Relaxed structures: NbSi2

Biaxial strain was applied to NbSi2 in the (001) plane. Positive strain is tensile. The atoms and the rest of the lattice relaxed, so that the only stress is the imposed one.

NbSi2 (Cmcm), relaxed in rVV10 (VASP):
{"group": "Cmcm", "cell": {"a": 3.577, "b": 14.478, "c": 3.599}, "sites": [["Nb", "4c", 0, 0.1109, 0.75], ["Si", "4c", 0, 0.2496, 0.25], ["Si", "4c", 0, 0.4435, 0.75]]}

NbSi2 (Cmcm), -1.2% biaxial strain in the (001) plane, relaxed in r2SCAN (our DFT code):
{"group": "Cmcm", "cell": {"a": 3.499, "b": 14.089, "c": 3.595}, "sites": [["Nb", "4c", 0, 0.1098, 0.75], ["Si", "4c", 0, 0.2488, 0.25], ["Si", "4c", 0, 0.4434, 0.75]]}

NbSi2 (Cmcm), -1.2% biaxial strain in the (001) plane, relaxed in PBEsol (our DFT code):
{"group": "Cmcm", "cell": {"a": 3.487, "b": 13.907, "c": 3.596}, "sites": [["Nb", "4c", 0, 0.1085, 0.75], ["Si", "4c", 0, 0.2485, 0.25], ["Si", "4c", 0, 0.442, 0.75]]}

NbSi2 (Cmcm), -1.2% biaxial strain in the (001) plane, relaxed in rVV10 (VASP):
{"group": "Cmcm", "cell": {"a": 3.534, "b": 14.305, "c": 3.627}, "sites": [["Nb", "4c", 0, 0.1101, 0.75], ["Si", "4c", 0, 0.2489, 0.25], ["Si", "4c", 0, 0.4436, 0.75]]}

NbSi2 (Cmcm), -1.2% biaxial strain in the (001) plane, relaxed in HSE06 (our DFT code):
{"group": "Cmcm", "cell": {"a": 3.486, "b": 13.978, "c": 3.589}, "sites": [["Nb", "4c", 0, 0.1095, 0.75], ["Si", "4c", 0, 0.2485, 0.25], ["Si", "4c", 0, 0.4422, 0.75]]}

NbSi2 (Cmcm), +1.2% biaxial strain in the (001) plane, relaxed in r2SCAN (our DFT code):
{"group": "Cmcm", "cell": {"a": 3.584, "b": 14.431, "c": 3.543}, "sites": [["Nb", "4c", 0, 0.1114, 0.25], ["Si", "4c", 0, 0.25, 0.75], ["Si", "4c", 0, 0.4433, 0.25]]}

NbSi2 (Cmcm), +1.2% biaxial strain in the (001) plane, relaxed in PBEsol (our DFT code):
{"group": "Cmcm", "cell": {"a": 3.572, "b": 14.245, "c": 3.536}, "sites": [["Nb", "4c", 0, 0.1102, 0.25], ["Si", "4c", 0, 0.25, 0.75], ["Si", "4c", 0, 0.4419, 0.25]]}

NbSi2 (Cmcm), +1.2% biaxial strain in the (001) plane, relaxed in rVV10 (VASP):
{"group": "Cmcm", "cell": {"a": 3.62, "b": 14.652, "c": 3.573}, "sites": [["Nb", "4c", 0, 0.1117, 0.25], ["Si", "4c", 0, 0.2501, 0.75], ["Si", "4c", 0, 0.4434, 0.25]]}

NbSi2 (Cmcm), +1.2% biaxial strain in the (001) plane, relaxed in HSE06 (our DFT code):
{"group": "Cmcm", "cell": {"a": 3.57, "b": 14.318, "c": 3.537}, "sites": [["Nb", "4c", 0, 0.1108, 0.25], ["Si", "4c", 0, 0.2498, 0.75], ["Si", "4c", 0, 0.4419, 0.25]]}

NbSi2 (Cmcm), +2.4% biaxial strain in the (001) plane, relaxed in r2SCAN (our DFT code):
{"group": "Cmcm", "cell": {"a": 3.626, "b": 14.602, "c": 3.519}, "sites": [["Nb", "4c", 0, 0.1122, 0.25], ["Si", "4c", 0, 0.2504, 0.75], ["Si", "4c", 0, 0.4432, 0.25]]}

NbSi2 (Cmcm), +2.4% biaxial strain in the (001) plane, relaxed in PBEsol (our DFT code):
{"group": "Cmcm", "cell": {"a": 3.614, "b": 14.414, "c": 3.508}, "sites": [["Nb", "4c", 0, 0.1109, 0.25], ["Si", "4c", 0, 0.2506, 0.75], ["Si", "4c", 0, 0.4418, 0.25]]}

NbSi2 (Cmcm), +2.4% biaxial strain in the (001) plane, relaxed in rVV10 (VASP):
{"group": "Cmcm", "cell": {"a": 3.663, "b": 14.826, "c": 3.548}, "sites": [["Nb", "4c", 0, 0.1124, 0.25], ["Si", "4c", 0, 0.2506, 0.75], ["Si", "4c", 0, 0.4433, 0.25]]}

NbSi2 (Cmcm), +2.4% biaxial strain in the (001) plane, relaxed in HSE06 (our DFT code):
{"group": "Cmcm", "cell": {"a": 3.613, "b": 14.488, "c": 3.51}, "sites": [["Nb", "4c", 0, 0.1118, 0.25], ["Si", "4c", 0, 0.2504, 0.75], ["Si", "4c", 0, 0.4418, 0.25]]}

NbSi2 (Cmcm), +2.4% biaxial strain in the (001) plane, other dimensions held, relaxed in r2SCAN (our DFT code):
{"group": "Cmcm", "cell": {"a": 3.626, "b": 14.602, "c": 3.568}, "sites": [["Nb", "4c", 0, 0.1122, 0.25], ["Si", "4c", 0, 0.2501, 0.75], ["Si", "4c", 0, 0.4434, 0.25]]}

NbSi2 (Cmcm), +2.4% biaxial strain in the (001) plane, other dimensions held, relaxed in PBEsol (our DFT code):
{"group": "Cmcm", "cell": {"a": 3.614, "b": 14.414, "c": 3.564}, "sites": [["Nb", "4c", 0, 0.111, 0.25], ["Si", "4c", 0, 0.2501, 0.75], ["Si", "4c", 0, 0.4421, 0.25]]}

NbSi2 (Cmcm), +2.4% biaxial strain in the (001) plane, other dimensions held, relaxed in rVV10 (VASP):
{"group": "Cmcm", "cell": {"a": 3.663, "b": 14.826, "c": 3.599}, "sites": [["Nb", "4c", 0, 0.1125, 0.25], ["Si", "4c", 0, 0.2502, 0.75], ["Si", "4c", 0, 0.4435, 0.25]]}

NbSi2 (Cmcm), +2.4% biaxial strain in the (001) plane, other dimensions held, relaxed in HSE06 (our DFT code):
{"group": "Cmcm", "cell": {"a": 3.613, "b": 14.488, "c": 3.563}, "sites": [["Nb", "4c", 0, 0.1118, 0.25], ["Si", "4c", 0, 0.25, 0.75], ["Si", "4c", 0, 0.442, 0.25]]}
